Relaxed structures: Pt5Se6Te4

In Pt5Se6Te4, one Te atom in 12 (site 2 of 2) was replaced by P or As. All runs used one cell of 45 atoms, in which the atoms and the lattice relaxed.

Pt5Se6Te4 (P-3m1), relaxed in r2SCAN+D3(BJ) (our DFT code):
{"group": "P-3m1", "cell": {"a": 3.865, "c": 25.939}, "sites": [["Pt", "1b", 0, 0, 0.5], ["Pt", "2c", 0, 0, 0.1112], ["Pt", "2c", 0, 0, 0.2992], ["Se", "2d", "1/3", "2/3", 0.2516], ["Se", "2d", "1/3", "2/3", 0.6536], ["Se", "2d", "1/3", "2/3", 0.8393], ["Te", "2d", "1/3", "2/3", 0.0572], ["Te", "2d", "1/3", "2/3", 0.4443]]}

Pt5Se6Te4 (P-3m1), relaxed in rVV10 (our DFT code):
{"group": "P-3m1", "cell": {"a": 3.953, "c": 26.2}, "sites": [["Pt", "1b", 0, 0, 0.5], ["Pt", "2c", 0, 0, 0.1097], ["Pt", "2c", 0, 0, 0.2984], ["Se", "2d", "1/3", "2/3", 0.2501], ["Se", "2d", "1/3", "2/3", 0.6538], ["Se", "2d", "1/3", "2/3", 0.8402], ["Te", "2d", "1/3", "2/3", 0.0552], ["Te", "2d", "1/3", "2/3", 0.4437]]}

Pt5Se6Te4 (P-3m1), relaxed in BEEF-vdW (VASP):
{"group": "P-3m1", "cell": {"a": 3.92, "c": 27.447}, "sites": [["Pt", "1b", 0, 0, 0.5], ["Pt", "2c", 0, 0, 0.1127], ["Pt", "2c", 0, 0, 0.2997], ["Se", "2d", "1/3", "2/3", 0.2538], ["Se", "2d", "1/3", "2/3", 0.6547], ["Se", "2d", "1/3", "2/3", 0.8398], ["Te", "2d", "1/3", "2/3", 0.0607], ["Te", "2d", "1/3", "2/3", 0.4465]]}

Pt5Se6Te4 (P-3m1), relaxed in r2SCAN+rVV10 (our DFT code):
{"group": "P-3m1", "cell": {"a": 3.866, "c": 26.073}, "sites": [["Pt", "1b", 0, 0, 0.5], ["Pt", "2c", 0, 0, 0.1116], ["Pt", "2c", 0, 0, 0.2992], ["Se", "2d", "1/3", "2/3", 0.1608], ["Se", "2d", "1/3", "2/3", 0.3463], ["Se", "2d", "1/3", "2/3", 0.7482], ["Te", "2d", "1/3", "2/3", 0.5555], ["Te", "2d", "1/3", "2/3", 0.9423]]}

Pt5Se6Te4 (P-3m1), relaxed in HSE06+D3(BJ) (our DFT code):
{"group": "P-3m1", "cell": {"a": 3.842, "c": 24.085}, "sites": [["Pt", "1b", 0, 0, 0.5], ["Pt", "2c", 0, 0, 0.108], ["Pt", "2c", 0, 0, 0.2977], ["Se", "2d", "1/3", "2/3", 0.2474], ["Se", "2d", "1/3", "2/3", 0.6527], ["Se", "2d", "1/3", "2/3", 0.84], ["Te", "2d", "1/3", "2/3", 0.0511], ["Te", "2d", "1/3", "2/3", 0.4414]]}

P substituting for Te (site 2 of 2) in Pt5Se6Te4 (P-3m1), 1 in 12, relaxed in r2SCAN+D3(BJ) (our DFT code):
{"group": "P31m", "cell": {"a": 6.657, "c": 26.114}, "sites": [["P", "1a", 0, 0, 0.4542], ["Pt", "3c", 0, 0.6657, 0.3033], ["Pt", "3c", 0, 0.6666, 0.8866], ["Pt", "3c", 0, 0.6666, 0.6977], ["Pt", "3c", 0, 0.6667, 0.1144], ["Pt", "3c", 0, 0.6786, 0.4958], ["Se", "1a", 0, 0, 0.2563], ["Se", "1a", 0, 0, 0.6501], ["Se", "1a", 0, 0, 0.8372], ["Se", "2b", "1/3", "2/3", 0.2557], ["Se", "2b", "1/3", "2/3", 0.6506], ["Se", "2b", "1/3", "2/3", 0.8372], ["Se", "3c", 0, 0.3306, 0.3509], ["Se", "3c", 0, 0.3324, 0.7453], ["Se", "3c", 0, 0.3334, 0.1638], ["Te", "1a", 0, 0, 0.0603], ["Te", "2b", "1/3", "2/3", 0.0602], ["Te", "2b", "1/3", "2/3", 0.4414], ["Te", "3c", 0, 0.3332, 0.9408], ["Te", "3c", 0, 0.3341, 0.552]]}

P substituting for Te (site 2 of 2) in Pt5Se6Te4 (P-3m1), 1 in 12, relaxed in rVV10 (our DFT code):
{"group": "P31m", "cell": {"a": 6.813, "c": 26.272}, "sites": [["P", "1a", 0, 0, 0.4548], ["Pt", "3c", 0, 0.6657, 0.3007], ["Pt", "3c", 0, 0.6667, 0.1112], ["Pt", "3c", 0, 0.6667, 0.8895], ["Pt", "3c", 0, 0.6667, 0.6998], ["Pt", "3c", 0, 0.6799, 0.4966], ["Se", "1a", 0, 0, 0.2529], ["Se", "1a", 0, 0, 0.6513], ["Se", "1a", 0, 0, 0.8391], ["Se", "2b", "1/3", "2/3", 0.2523], ["Se", "2b", "1/3", "2/3", 0.6519], ["Se", "2b", "1/3", "2/3", 0.8392], ["Se", "3c", 0, 0.3309, 0.349], ["Se", "3c", 0, 0.3323, 0.7482], ["Se", "3c", 0, 0.3336, 0.1614], ["Te", "1a", 0, 0, 0.0565], ["Te", "2b", "1/3", "2/3", 0.0564], ["Te", "2b", "1/3", "2/3", 0.4413], ["Te", "3c", 0, 0.3334, 0.9442], ["Te", "3c", 0, 0.3346, 0.5537]]}

P substituting for Te (site 2 of 2) in Pt5Se6Te4 (P-3m1), 1 in 12, relaxed in BEEF-vdW (VASP):
{"group": "P31m", "cell": {"a": 6.756, "c": 27.568}, "sites": [["P", "1a", 0, 0, 0.457], ["Pt", "3c", 0, 0.6659, 0.3039], ["Pt", "3c", 0, 0.6666, 0.8856], ["Pt", "3c", 0, 0.6666, 0.1151], ["Pt", "3c", 0, 0.6667, 0.6975], ["Pt", "3c", 0, 0.6795, 0.4958], ["Se", "1a", 0, 0, 0.2584], ["Se", "1a", 0, 0, 0.6515], ["Se", "1a", 0, 0, 0.838], ["Se", "2b", "1/3", "2/3", 0.2579], ["Se", "2b", "1/3", "2/3", 0.6519], ["Se", "2b", "1/3", "2/3", 0.838], ["Se", "3c", 0, 0.3316, 0.3497], ["Se", "3c", 0, 0.3324, 0.7435], ["Se", "3c", 0, 0.3334, 0.1627], ["Te", "1a", 0, 0, 0.063], ["Te", "2b", "1/3", "2/3", 0.0629], ["Te", "2b", "1/3", "2/3", 0.4432], ["Te", "3c", 0, 0.3331, 0.9378], ["Te", "3c", 0, 0.3336, 0.55]]}

P substituting for Te (site 2 of 2) in Pt5Se6Te4 (P-3m1), 1 in 12, relaxed in r2SCAN+rVV10 (our DFT code):
{"group": "P31m", "cell": {"a": 6.658, "c": 26.3}, "sites": [["P", "1a", 0, 0, 0.4542], ["Pt", "3c", 0, 0.6657, 0.3036], ["Pt", "3c", 0, 0.6666, 0.8857], ["Pt", "3c", 0, 0.6666, 0.6976], ["Pt", "3c", 0, 0.6667, 0.1153], ["Pt", "3c", 0, 0.6786, 0.4957], ["Se", "1a", 0, 0, 0.2568], ["Se", "1a", 0, 0, 0.6502], ["Se", "1a", 0, 0, 0.8366], ["Se", "2b", "1/3", "2/3", 0.2562], ["Se", "2b", "1/3", "2/3", 0.6506], ["Se", "2b", "1/3", "2/3", 0.8366], ["Se", "3c", 0, 0.3307, 0.3509], ["Se", "3c", 0, 0.3324, 0.7449], ["Se", "3c", 0, 0.3334, 0.1644], ["Te", "1a", 0, 0, 0.0614], ["Te", "2b", "1/3", "2/3", 0.0613], ["Te", "2b", "1/3", "2/3", 0.4415], ["Te", "3c", 0, 0.3332, 0.9397], ["Te", "3c", 0, 0.334, 0.5516]]}

P substituting for Te (site 2 of 2) in Pt5Se6Te4 (P-3m1), 1 in 12, relaxed in HSE06+D3(BJ) (our DFT code):
{"group": "P31m", "cell": {"a": 6.624, "c": 24.081}, "sites": [["P", "1a", 0, 0, 0.4508], ["Pt", "3c", 0, 0.6653, 0.3], ["Pt", "3c", 0, 0.6666, 0.8917], ["Pt", "3c", 0, 0.6666, 0.7006], ["Pt", "3c", 0, 0.6666, 0.1089], ["Pt", "3c", 0, 0.6778, 0.4967], ["Se", "1a", 0, 0, 0.2504], ["Se", "1a", 0, 0, 0.6502], ["Se", "1a", 0, 0, 0.8393], ["Se", "2b", "1/3", "2/3", 0.2497], ["Se", "2b", "1/3", "2/3", 0.6507], ["Se", "2b", "1/3", "2/3", 0.8393], ["Se", "3c", 0, 0.3288, 0.3504], ["Se", "3c", 0, 0.3323, 0.751], ["Se", "3c", 0, 0.3333, 0.1613], ["Te", "1a", 0, 0, 0.0519], ["Te", "2b", "1/3", "2/3", 0.0517], ["Te", "2b", "1/3", "2/3", 0.4395], ["Te", "3c", 0, 0.3332, 0.9489], ["Te", "3c", 0, 0.3348, 0.5557]]}

As substituting for Te (site 2 of 2) in Pt5Se6Te4 (P-3m1), 1 in 12, relaxed in r2SCAN+D3(BJ) (our DFT code):
{"group": "P31m", "cell": {"a": 6.669, "c": 26.024}, "sites": [["As", "1a", 0, 0, 0.4493], ["Pt", "3c", 0, 0.6659, 0.3029], ["Pt", "3c", 0, 0.6665, 0.6981], ["Pt", "3c", 0, 0.6666, 0.8872], ["Pt", "3c", 0, "2/3", 0.1137], ["Pt", "3c", 0, 0.6726, 0.4969], ["Se", "1a", 0, 0, 0.2556], ["Se", "1a", 0, 0, 0.6505], ["Se", "1a", 0, 0, 0.8377], ["Se", "2b", "1/3", "2/3", 0.2552], ["Se", "2b", "1/3", "2/3", 0.6509], ["Se", "2b", "1/3", "2/3", 0.8377], ["Se", "3c", 0, 0.3306, 0.3504], ["Se", "3c", 0, 0.3323, 0.7457], ["Se", "3c", 0, 0.3333, 0.1632], ["Te", "1a", 0, 0, 0.0596], ["Te", "2b", "1/3", "2/3", 0.0595], ["Te", "2b", "1/3", "2/3", 0.4421], ["Te", "3c", 0, 0.3309, 0.5527], ["Te", "3c", 0, 0.3332, 0.9414]]}

As substituting for Te (site 2 of 2) in Pt5Se6Te4 (P-3m1), 1 in 12, relaxed in rVV10 (our DFT code):
{"group": "P31m", "cell": {"a": 6.825, "c": 26.211}, "sites": [["As", "1a", 0, 0, 0.4492], ["Pt", "3c", 0, 0.6659, 0.3005], ["Pt", "3c", 0, 0.6665, 0.7], ["Pt", "3c", 0, 0.6666, 0.8898], ["Pt", "3c", 0, 0.6667, 0.1108], ["Pt", "3c", 0, 0.6731, 0.4976], ["Se", "1a", 0, 0, 0.2525], ["Se", "1a", 0, 0, 0.6516], ["Se", "1a", 0, 0, 0.8394], ["Se", "2b", "1/3", "2/3", 0.2521], ["Se", "2b", "1/3", "2/3", 0.6522], ["Se", "2b", "1/3", "2/3", 0.8395], ["Se", "3c", 0, 0.3305, 0.3487], ["Se", "3c", 0, 0.3321, 0.7484], ["Se", "3c", 0, 0.3334, 0.1611], ["Te", "1a", 0, 0, 0.0562], ["Te", "2b", "1/3", "2/3", 0.0562], ["Te", "2b", "1/3", "2/3", 0.442], ["Te", "3c", 0, 0.3307, 0.5544], ["Te", "3c", 0, 0.3333, 0.9444]]}

As substituting for Te (site 2 of 2) in Pt5Se6Te4 (P-3m1), 1 in 12, relaxed in BEEF-vdW (VASP):
{"group": "P31m", "cell": {"a": 6.77, "c": 27.425}, "sites": [["As", "1a", 0, 0, 0.4514], ["Pt", "3c", 0, 0.6661, 0.3034], ["Pt", "3c", 0, 0.6666, 0.6978], ["Pt", "3c", 0, 0.6666, 0.8859], ["Pt", "3c", 0, 0.6667, 0.1147], ["Pt", "3c", 0, 0.6725, 0.4968], ["Se", "1a", 0, 0, 0.2577], ["Se", "1a", 0, 0, 0.6517], ["Se", "1a", 0, 0, 0.8382], ["Se", "2b", "1/3", "2/3", 0.2573], ["Se", "2b", "1/3", "2/3", 0.6521], ["Se", "2b", "1/3", "2/3", 0.8383], ["Se", "3c", 0, 0.3313, 0.3494], ["Se", "3c", 0, 0.3323, 0.7438], ["Se", "3c", 0, 0.3333, 0.1625], ["Te", "1a", 0, 0, 0.0626], ["Te", "2b", "1/3", "2/3", 0.0625], ["Te", "2b", "1/3", "2/3", 0.4438], ["Te", "3c", 0, 0.3296, 0.5508], ["Te", "3c", 0, 0.3331, 0.9383]]}

As substituting for Te (site 2 of 2) in Pt5Se6Te4 (P-3m1), 1 in 12, relaxed in r2SCAN+rVV10 (our DFT code):
{"group": "P31m", "cell": {"a": 6.67, "c": 26.201}, "sites": [["As", "1a", 0, 0, 0.4495], ["Pt", "3c", 0, 0.6659, 0.3032], ["Pt", "3c", 0, 0.6665, 0.6978], ["Pt", "3c", 0, 0.6666, 0.8862], ["Pt", "3c", 0, 0.6667, 0.1147], ["Pt", "3c", 0, 0.6726, 0.4968], ["Se", "1a", 0, 0, 0.2562], ["Se", "1a", 0, 0, 0.6504], ["Se", "1a", 0, 0, 0.8369], ["Se", "2b", "1/3", "2/3", 0.2558], ["Se", "2b", "1/3", "2/3", 0.6508], ["Se", "2b", "1/3", "2/3", 0.837], ["Se", "3c", 0, 0.3306, 0.3505], ["Se", "3c", 0, 0.3323, 0.7452], ["Se", "3c", 0, 0.3333, 0.1639], ["Te", "1a", 0, 0, 0.0608], ["Te", "2b", "1/3", "2/3", 0.0607], ["Te", "2b", "1/3", "2/3", 0.4422], ["Te", "3c", 0, 0.3308, 0.5524], ["Te", "3c", 0, 0.3332, 0.9402]]}

As substituting for Te (site 2 of 2) in Pt5Se6Te4 (P-3m1), 1 in 12, relaxed in HSE06+D3(BJ) (our DFT code):
{"group": "P31m", "cell": {"a": 6.633, "c": 24.07}, "sites": [["As", "1a", 0, 0, 0.4462], ["Pt", "3c", 0, 0.6657, 0.2997], ["Pt", "3c", 0, 0.6663, 0.7009], ["Pt", "3c", 0, 0.6664, 0.8918], ["Pt", "3c", 0, 0.6666, 0.1088], ["Pt", "3c", 0, 0.6719, 0.4976], ["Se", "1a", 0, 0, 0.2498], ["Se", "1a", 0, 0, 0.6506], ["Se", "1a", 0, 0, 0.8395], ["Se", "2b", "1/3", "2/3", 0.2494], ["Se", "2b", "1/3", "2/3", 0.651], ["Se", "2b", "1/3", "2/3", 0.8395], ["Se", "3c", 0, 0.329, 0.3499], ["Se", "3c", 0, 0.3321, 0.7512], ["Se", "3c", 0, 0.3332, 0.1611], ["Te", "1a", 0, 0, 0.0518], ["Te", "2b", "1/3", "2/3", 0.0517], ["Te", "2b", "1/3", "2/3", 0.44], ["Te", "3c", 0, 0.3313, 0.5564], ["Te", "3c", 0, 0.333, 0.9489]]}
